Relaxed structures: RuPd2O6

In RuPd2O6, a fraction x of the Pd atoms was replaced by Pt. Every composition used one cell of 9 atoms with 2 of these sites, and the atoms and the lattice relaxed.

RuPd2O6 (P-31m), spin-polarized, relaxed in r2SCAN+rVV10 (our DFT code):
{"group": "P-31m", "cell": {"a": 5.305, "c": 4.166}, "sites": [["O", "6k", 0, 0.3289, 0.2288], ["Pd", "2c", "1/3", "2/3", 0], ["Ru", "1a", 0, 0, 0]]}

RuPd2O6 (P-31m), spin-polarized, relaxed in rVV10 (our DFT code):
{"group": "P-31m", "cell": {"a": 5.424, "c": 4.17}, "sites": [["O", "6k", 0, 0.3269, 0.2307], ["Pd", "2c", "1/3", "2/3", 0], ["Ru", "1a", 0, 0, 0]]}

RuPd2O6 (P-31m), spin-polarized, relaxed in optB88-vdW (SIESTA):
{"group": "P-31m", "cell": {"a": 5.385, "c": 4.153}, "sites": [["O", "6k", 0, 0.3267, 0.2328], ["Pd", "2c", "1/3", "2/3", 0], ["Ru", "1a", 0, 0, 0]]}

RuPdPtO6 (P312), spin-polarized, relaxed in rVV10 (our DFT code):
{"group": "P312", "cell": {"a": 5.461, "c": 4.151}, "sites": [["O", "6l", 0.002, 0.3296, 0.2285], ["Pd", "1e", "2/3", "1/3", 0], ["Pt", "1c", "1/3", "2/3", 0], ["Ru", "1a", 0, 0, 0]]}

RuPdPtO6 (P312), spin-polarized, relaxed in optB88-vdW (SIESTA):
{"group": "P312", "cell": {"a": 5.425, "c": 4.132}, "sites": [["O", "6l", 0.0024, 0.3298, 0.2307], ["Pd", "1e", "2/3", "1/3", 0], ["Pt", "1c", "1/3", "2/3", 0], ["Ru", "1a", 0, 0, 0]]}

RuPt2O6 (P-31m), spin-polarized, relaxed in rVV10 (our DFT code):
{"group": "P-31m", "cell": {"a": 5.497, "c": 4.127}, "sites": [["O", "6k", 0, 0.3302, 0.2267], ["Pt", "2c", "1/3", "2/3", 0], ["Ru", "1a", 0, 0, 0]]}

RuPt2O6 (P-31m), spin-polarized, relaxed in optB88-vdW (SIESTA):
{"group": "P-31m", "cell": {"a": 5.459, "c": 4.109}, "sites": [["O", "6k", 0, 0.3304, 0.229], ["Pt", "2c", "1/3", "2/3", 0], ["Ru", "1a", 0, 0, 0]]}
